Cubic SrNdZnTaO6 from first principles

This crystal was modelled from SrLaZnNbO6 (F-43m) by replacing Nb by Ta, then replacing La by Nd.

Method
The geometry is from PBE (VASP, 520 eV cutoff) under symmetry constraints. Values from the machine-learned potential MACE-MPA-0 follow a separate relaxation.

Computing times, on virtual CPUs of a shared server
Method | k-points | One run
PBE (VASP) | 6×6×6 | 2.7 min on 2 CPUs
MACE-MPA-0 | n/a | under 1 s on 1 CPU
One run is the wall time to compute the 10-atom cell from scratch, at fixed geometry with those k-points, plus any analysis of its bands, orbitals and charges, which differs between methods.

A machine-learned potential finds that this structure, once disturbed, distorts and gains at least 115 meV per atom. PBE often misses the gap of magnetic compounds like this one. PBE: Without U the 4f levels lie too near the Fermi level. Bulk SrNdZnTaO6 was computed with parallel spins. At its relaxed geometry under PBE, one antiparallel start ends about 35 meV per magnetic atom lower, so the moment, gap and stability given are not the ground state's.

Properties
Formation energy (eV/atom): PBE gives −2.645, MACE-MPA-0 gives −2.825
Spin moment per atom (μB): PBE gives 0.30
Volume per atom (Å³): PBE gives 13.01, MACE-MPA-0 gives 13.04

It has no band gap in PBE.

Stability
At 0 K, MACE-MPA-0 finds it unstable, with imaginary vibration at the zone centre (down to 257i cm⁻¹).

Structure
The crystal is cubic, F-43m (No. 216), with a = 8.044 Å. Its sites are O 24f (0, 0, 0.254); Zn 4a (0, 0, 0); Sr 4d (1/4, 1/4, 3/4); Ta 4b (0, 0, 1/2); Nd 4c (1/4, 1/4, 1/4). Ta has 6 O at 1.98 Å; Zn has 6 O at 2.05 Å.